Computed properties of Ti2Ta2AlC3 (P3m1)

The starting structure is that of Ta4AlC3 (P6_3/mmc), with half of the Ta replaced by Ti in one ordered arrangement.

Structure relaxed by r2SCAN in our DFT code. Relaxed separately: PBEsol (our DFT code) and the machine-learned potential MACE-MPA-0.

Computing times, on virtual CPUs of a shared AMD EPYC server
Method | k-points | One run
r2SCAN (our DFT code) | 11×11×1 | 32 s on 1 CPU
r2SCAN (VASP) | 11×11×1 | not given
PBEsol (our DFT code) | 11×11×1 | 27 s on 1 CPU
TASK (VASP) | 11×11×1 | not given
r2SCAN+SOC (our DFT code) | 11×11×1 | 99 s on 1 CPU
HSE06 (our DFT code) | 10×10×1 | 64 s on 4 CPUs
HSE03 (our DFT code) | 10×10×1 | 61 s on 4 CPUs
MACE-MPA-0 | n/a | under 1 s on 1 CPU
PBEsol+DMFT (w2dynamics) | 12×12×2 | not given
One run is the wall time to compute the 16-atom cell from scratch, at fixed geometry with those k-points, plus any analysis of its bands, orbitals and charges, which differs between methods. DMFT's k-points and times are for primitive cells, which can have fewer atoms, and one run covers its bands and all the iterations of its loop.

The formation energy's elemental references include diamond-cubic C. The density of states is a broadened average over interpolated bands, and can be 20% or more from the value at the Fermi level itself.

The crystal is trigonal, P3m1 (No. 156), with a = 3.096 Å, c = 23.850 Å. Its sites are C 1a (0, 0, 0.3965), 1c (2/3, 1/3, 0.8875), 1c (2/3, 1/3, 0.6080), 1b (1/3, 2/3, 0.9990), 1a (0, 0, 0.1081), 1b (1/3, 2/3, 0.5020); Al 1a (0, 0, 0.7472), 1c (2/3, 1/3, 0.2536); Ti 1b (1/3, 2/3, 0.8409), 1b (1/3, 2/3, 0.6524), 1c (2/3, 1/3, 0.4506), 1a (0, 0, 0.5514); Ta 1b (1/3, 2/3, 0.3467), 1b (1/3, 2/3, 0.1599), 1a (0, 0, 0.9423), 1c (2/3, 1/3, 0.0539).

At 0 K, PBEsol finds no imaginary vibration at the zone centre.

Property | Method and value
Formation energy (eV/atom) | r2SCAN gives −0.848, PBEsol gives −0.780, MACE-MPA-0 gives −0.746
Bulk modulus (GPa) | PBEsol gives 215, MACE-MPA-0 gives 205
Density of states within 0.4 eV of E_F (states/eV per atom) | r2SCAN gives 0.27, PBEsol gives 0.28
Shear modulus (GPa) | PBEsol gives 160, MACE-MPA-0 gives 137